Relaxed structures: InLiSe

In InLiSe, every In atom was replaced by Ag, Au or Tl. Each began in the structure of InLiSe, and the atoms and the lattice relaxed within its symmetry.

AgLiSe (P4/mmm), held on the lattice of InLiSe, relaxed in PBEsol (VASP):
{"group": "P4/mmm", "cell": {"a": 3.681, "c": 5.42}, "sites": [["Ag", "1b", 0, 0, 0.5], ["Li", "1c", 0.5, 0.5, 0], ["Se", "1a", 0, 0, 0]]}
